Relaxed structures: Ga5Al3PAs7

In Ga5Al3PAs7, one As atom in 14 (site 6 of 7) was replaced by Se or Bi. All runs used one cell of 32 atoms, in which the atoms and the lattice relaxed.

Ga5Al3PAs7 (P1), relaxed in r2SCAN:
32
Lattice="-0.0003 -7.9893 0.0002 8.6893 1.9976 -0.0031 0.4536 -1.9975 10.3609" pbc="T T T"
As 1.403 -5.992 0.314
As 1.403 -1.998 0.314
Al 5.479 -3.994 1.221
Al 5.479 0 1.221
As 6.854 -5.992 1.597
As 6.854 -1.997 1.597
Ga 2.289 -5.992 2.591
Ga 2.289 -1.997 2.591
As 3.674 -3.995 2.891
As 3.674 0 2.891
Al 7.764 -5.992 3.884
Al 7.764 -1.997 3.884
As 0.453 -5.992 4.213
As 0.453 -1.998 4.213
Al 4.563 -7.989 5.175
Al 4.563 -3.995 5.175
As 5.933 -5.992 5.519
As 5.933 -1.997 5.519
Ga 1.356 -5.992 6.497
Ga 1.356 -1.997 6.497
As 2.744 -7.989 6.819
As 2.744 -3.995 6.819
Ga 6.808 -5.992 7.815
Ga 6.808 -1.997 7.815
As 8.199 -3.995 8.108
As 8.199 0 8.108
Ga 3.72 -7.989 9.074
Ga 3.72 -3.994 9.074
P 5.023 -5.992 9.383
P 5.023 -1.997 9.383
Ga 0.475 -5.992 10.355
Ga 0.475 -1.998 10.355

Ga5Al3PAs7 (P1), relaxed in PBEsol:
32
Lattice="-0.0005 -7.9813 0.0004 8.675 1.9958 -0.0039 0.4519 -1.9959 10.3495" pbc="T T T"
As 1.403 -5.987 0.312
As 1.403 -1.996 0.312
Al 5.47 -3.99 1.214
Al 5.47 0.001 1.214
As 6.845 -5.985 1.592
As 6.845 -1.995 1.592
Ga 2.285 -5.986 2.588
Ga 2.285 -1.995 2.588
As 3.667 -3.991 2.884
As 3.668 0 2.884
Al 7.749 -5.986 3.88
Al 7.75 -1.995 3.88
As 0.455 -5.986 4.21
As 0.455 -1.996 4.209
Al 4.553 -7.981 5.169
Al 4.553 -3.991 5.169
As 5.923 -5.986 5.518
As 5.923 -1.996 5.518
Ga 1.351 -5.986 6.492
Ga 1.351 -1.995 6.492
As 2.735 -7.982 6.815
As 2.736 -3.991 6.814
Ga 6.795 -5.986 7.81
Ga 6.795 -1.995 7.81
As 8.183 -3.991 8.1
As 8.183 0 8.099
Ga 3.716 -7.981 9.064
Ga 3.716 -3.99 9.064
P 5.01 -5.986 9.369
P 5.011 -1.995 9.369
Ga 0.477 -5.987 10.343
Ga 0.477 -1.996 10.343

Ga5Al3PAs7 (P1), relaxed in r2SCAN+rVV10:
32
Lattice="-0.0003 -7.9652 0.0002 8.6626 1.9916 -0.0032 0.452 -1.9915 10.3297" pbc="T T T"
As 1.399 -5.974 0.312
As 1.399 -1.992 0.312
Al 5.463 -3.982 1.216
Al 5.463 0.001 1.216
As 6.834 -5.974 1.591
As 6.835 -1.991 1.591
Ga 2.282 -5.974 2.583
Ga 2.282 -1.991 2.583
As 3.663 -3.983 2.882
As 3.663 0 2.882
Al 7.741 -5.974 3.873
Al 7.741 -1.991 3.873
As 0.453 -5.974 4.201
As 0.453 -1.992 4.201
Al 4.548 -7.965 5.161
Al 4.548 -3.983 5.16
As 5.915 -5.974 5.504
As 5.915 -1.991 5.504
Ga 1.35 -5.974 6.479
Ga 1.35 -1.991 6.479
As 2.733 -7.965 6.799
As 2.733 -3.983 6.799
Ga 6.787 -5.974 7.792
Ga 6.788 -1.991 7.792
As 8.173 -3.983 8.084
As 8.173 0 8.084
Ga 3.708 -7.965 9.046
Ga 3.708 -3.982 9.046
P 5.005 -5.974 9.353
P 5.006 -1.991 9.353
Ga 0.475 -5.974 10.323
Ga 0.475 -1.992 10.323

Ga5Al3PAs7 (P1), relaxed in HISS:
32
Lattice="-0.0001 -7.9492 0.0002 8.6607 1.9874 -0.0011 0.4546 -1.9876 10.3195" pbc="T T T"
As 1.399 -5.962 0.313
As 1.4 -1.988 0.313
Al 5.46 -3.974 1.216
Al 5.46 0 1.216
As 6.834 -5.962 1.589
As 6.835 -1.987 1.589
Ga 2.281 -5.962 2.582
Ga 2.282 -1.987 2.582
As 3.66 -3.975 2.88
As 3.66 0 2.88
Al 7.739 -5.962 3.87
Al 7.739 -1.987 3.87
As 0.456 -5.962 4.197
As 0.456 -1.987 4.197
Al 4.548 -7.949 5.157
Al 4.548 -3.975 5.157
As 5.917 -5.962 5.501
As 5.917 -1.987 5.501
Ga 1.352 -5.962 6.472
Ga 1.352 -1.987 6.472
As 2.734 -7.949 6.794
As 2.734 -3.975 6.794
Ga 6.79 -5.962 7.786
Ga 6.79 -1.988 7.786
As 8.175 -3.975 8.078
As 8.175 0 8.078
Ga 3.709 -7.949 9.038
Ga 3.709 -3.975 9.038
P 5.008 -5.962 9.343
P 5.008 -1.987 9.343
Ga 0.478 -5.963 10.314
Ga 0.478 -1.988 10.314

Se substituting for As (site 6 of 7) in Ga5Al3PAs7 (P1), 1 in 14, relaxed in r2SCAN:
32
Lattice="0.0163 -8.0272 0.0118 8.6923 1.9891 -0.0079 0.4559 -2.023 10.4026" pbc="T T T"
Ga 0.034 -4.015 0.012
Ga 0.031 -0.003 0
As 1.415 -6.017 0.322
As 1.405 -2.009 0.312
Al 5.485 -4.036 1.225
Al 5.472 -0.009 1.225
As 6.863 -6.037 1.6
As 6.837 -2.02 1.591
Ga 2.295 -6.025 2.612
Ga 2.281 -2.024 2.596
As 3.681 -4.017 2.9
As 3.662 -0.014 2.896
Al 7.807 -2.034 3.834
Al 7.777 -6.042 3.883
As 0.452 -6.026 4.243
As 0.438 -2.011 4.231
Al 4.542 -7.985 5.183
Al 4.543 -4.092 5.175
As 5.97 -6.039 5.549
Se 5.942 -2.022 5.537
Ga 1.389 -6.032 6.519
Ga 1.366 -2.028 6.51
As 2.767 -8.051 6.854
As 2.769 -4.019 6.85
Ga 6.819 -6.047 7.865
Ga 6.884 -2.035 8.01
As 8.232 -4.054 8.14
As 8.22 -0.008 8.133
Ga 3.739 -8.043 9.123
Ga 3.738 -4.047 9.122
P 5.036 -6.045 9.426
P 5.009 -2.028 9.428

Se substituting for As (site 6 of 7) in Ga5Al3PAs7 (P1), 1 in 14, relaxed in PBEsol:
32
Lattice="0.0196 -8.0122 0.0123 8.6763 1.9818 -0.0087 0.4551 -2.0201 10.3945" pbc="T T T"
Ga 0.036 -4.007 0.013
As 1.418 -6.005 0.323
As 1.407 -2.005 0.312
Al 5.477 -4.033 1.218
Al 5.461 -0.011 1.216
As 6.857 -6.028 1.594
As 6.826 -2.018 1.584
Ga 2.293 -6.015 2.613
Ga 2.275 -2.023 2.595
As 3.676 -4.01 2.894
As 3.654 -0.017 2.889
Al 7.789 -2.035 3.833
Al 7.764 -6.034 3.879
As 0.458 -6.015 4.243
As 0.441 -2.007 4.231
Al 4.536 -7.974 5.178
Al 4.537 -4.087 5.17
Se 5.934 -2.02 5.543
As 5.967 -6.031 5.552
Ga 1.39 -6.022 6.515
Ga 1.361 -2.026 6.506
As 2.764 -4.011 6.85
As 2.762 -8.038 6.852
Ga 6.809 -6.039 7.864
Ga 6.866 -2.035 7.994
As 8.22 -4.05 8.135
As 8.205 -0.01 8.127
Ga 3.735 -8.03 9.115
Ga 3.733 -4.042 9.116
P 5.026 -6.037 9.416
P 4.995 -2.026 9.415
Ga 0.489 -2.024 10.392

Se substituting for As (site 6 of 7) in Ga5Al3PAs7 (P1), 1 in 14, relaxed in r2SCAN+rVV10:
32
Lattice="0.0093 -8.0083 0.0066 8.6579 1.9919 -0.0067 0.4521 -2.0112 10.3545" pbc="T T T"
Ga 0.032 -4.003 0.01
As 1.402 -6.003 0.317
As 1.396 -2.002 0.306
Al 5.46 -4.021 1.214
Al 5.451 -0.004 1.218
As 6.83 -6.017 1.586
As 6.808 -2.011 1.583
Ga 2.284 -6.004 2.598
Ga 2.269 -2.012 2.582
As 3.66 -3.999 2.881
As 3.646 -0.011 2.882
Al 7.776 -2.022 3.82
Al 7.742 -6.018 3.86
As 0.448 -6.013 4.224
As 0.435 -2.005 4.212
Al 4.52 -4.072 5.148
Al 4.518 -7.959 5.157
As 5.94 -6.016 5.519
Se 5.917 -2.011 5.518
Ga 1.381 -6.013 6.491
Ga 1.357 -2.017 6.48
As 2.746 -8.029 6.822
As 2.75 -4.003 6.818
Ga 6.784 -6.018 7.824
Ga 6.856 -2.016 7.97
As 8.193 -4.034 8.1
As 8.183 0.007 8.093
Ga 3.717 -8.015 9.08
Ga 3.719 -4.029 9.076
P 5.005 -6.022 9.377
P 4.983 -2.016 9.381
Ga 0.483 -2.011 10.351

Bi substituting for As (site 6 of 7) in Ga5Al3PAs7 (P1), 1 in 14, relaxed in r2SCAN:
32
Lattice="-0.0004 -8.0478 -0.0002 8.7511 2.0124 -0.0054 0.454 -2.0116 10.4376" pbc="T T T"
Ga 0.042 -8.037 0.001
As 1.416 -6.036 0.305
As 1.416 -2.013 0.317
Al 5.528 -4.028 1.23
Al 5.534 0.005 1.252
As 6.916 -6.033 1.602
As 6.923 -2.014 1.557
Ga 2.31 -6.052 2.564
Ga 2.334 -1.994 2.6
As 3.681 -4.043 2.877
As 3.706 0.021 2.891
Al 7.967 -2.014 3.782
Al 7.818 -6.033 3.9
As 0.498 -6.062 4.221
As 0.498 -1.986 4.224
Al 4.483 -7.917 5.204
Al 4.486 -4.152 5.188
As 5.982 -6.036 5.563
Bi 5.981 -2.011 5.552
Ga 1.358 -2.016 6.545
Ga 1.307 -6.03 6.564
As 2.71 -8.024 6.892
As 2.719 -4.047 6.888
Ga 6.836 -6.042 7.887
Ga 6.894 -2.004 8.034
As 8.239 -4.04 8.193
As 8.271 0.017 8.196
Ga 3.742 -8.046 9.144
Ga 3.742 -4.025 9.147
P 5.049 -6.039 9.461
P 5.039 -2.009 9.507
Ga 0.498 -6.047 10.412

Bi substituting for As (site 6 of 7) in Ga5Al3PAs7 (P1), 1 in 14, relaxed in PBEsol:
32
Lattice="-0.0006 -8.0382 0 8.7356 2.0102 -0.0065 0.4518 -2.0095 10.4248" pbc="T T T"
As 1.416 -6.029 0.303
As 1.416 -2.011 0.316
Al 5.518 -4.023 1.224
Al 5.527 0.006 1.246
As 6.913 -2.012 1.549
As 6.907 -6.024 1.594
Ga 2.307 -6.045 2.559
Ga 2.332 -1.991 2.597
As 3.672 -4.038 2.87
As 3.701 0.022 2.884
Al 7.954 -2.012 3.773
Al 7.801 -6.025 3.895
As 0.501 -6.057 4.217
As 0.499 -1.982 4.22
Al 4.47 -7.905 5.199
Al 4.474 -4.151 5.181
Bi 5.969 -2.008 5.546
As 5.973 -6.029 5.563
Ga 1.352 -2.015 6.537
Ga 1.299 -6.022 6.558
As 2.699 -8.015 6.889
As 2.71 -4.043 6.884
Ga 6.821 -6.036 7.883
Ga 6.877 -2.001 8.029
As 8.218 -4.035 8.183
As 8.253 0.016 8.185
Ga 3.736 -8.036 9.133
Ga 3.738 -4.021 9.137
P 5.034 -6.032 9.447
P 5.023 -2.007 9.494
Ga 0.5 -6.039 10.396
Ga 0.499 -1.999 10.423

Bi substituting for As (site 6 of 7) in Ga5Al3PAs7 (P1), 1 in 14, relaxed in r2SCAN+rVV10:
32
Lattice="-0.0005 -8.0223 -0.0003 8.723 2.0061 -0.0056 0.4522 -2.0052 10.4049" pbc="T T T"
Ga 0.044 0.01 0
As 1.412 -6.017 0.303
As 1.412 -2.006 0.315
Al 5.511 -4.015 1.225
Al 5.518 0.006 1.247
As 6.902 -2.008 1.55
As 6.896 -6.013 1.595
Ga 2.303 -6.033 2.555
Ga 2.327 -1.987 2.591
As 3.668 -4.03 2.867
As 3.695 0.021 2.881
Al 7.943 -2.007 3.769
Al 7.793 -6.014 3.888
As 0.498 -6.044 4.209
As 0.498 -1.979 4.212
Al 4.466 -7.892 5.189
Al 4.469 -4.14 5.173
As 5.963 -6.017 5.548
Bi 5.963 -2.004 5.536
Ga 1.299 -6.011 6.544
Ga 1.352 -2.01 6.525
As 2.698 -7.999 6.873
As 2.707 -4.035 6.868
Ga 6.813 -6.023 7.863
Ga 6.871 -1.998 8.011
As 8.211 -4.028 8.168
As 8.244 0.017 8.17
Ga 3.729 -8.02 9.114
Ga 3.73 -4.012 9.118
P 5.03 -6.02 9.429
P 5.02 -2.002 9.476
Ga 0.499 -6.027 10.378

Bi substituting for As (site 6 of 7) in Ga5Al3PAs7 (P1), 1 in 14, relaxed in HISS:
32
Lattice="-0.0001 -8.0037 -0.0002 8.721 2.001 -0.0029 0.4554 -2.0007 10.3927" pbc="T T T"
Ga 0.043 0.01 0.001
As 1.413 -6.003 0.304
As 1.413 -2.001 0.315
Al 5.508 -4.007 1.225
Al 5.514 0.005 1.247
As 6.895 -6 1.594
As 6.902 -2.004 1.551
Ga 2.301 -6.019 2.555
Ga 2.325 -1.985 2.589
As 3.666 -4.021 2.866
As 3.69 0.02 2.879
Al 7.935 -2.003 3.771
Al 7.792 -6.001 3.887
As 0.498 -6.029 4.205
As 0.499 -1.976 4.208
Al 4.471 -7.879 5.183
Al 4.474 -4.125 5.169
As 5.962 -6.003 5.543
Bi 5.963 -2 5.533
Ga 1.306 -5.997 6.535
Ga 1.354 -2.005 6.518
As 2.703 -7.981 6.864
As 2.71 -4.024 6.861
Ga 6.817 -6.009 7.854
Ga 6.874 -1.994 7.999
As 8.216 -4.018 8.16
As 8.245 0.017 8.163
Ga 3.731 -8.002 9.105
Ga 3.732 -4.004 9.108
P 5.034 -6.006 9.418
P 5.025 -1.998 9.462
Ga 0.501 -6.013 10.367
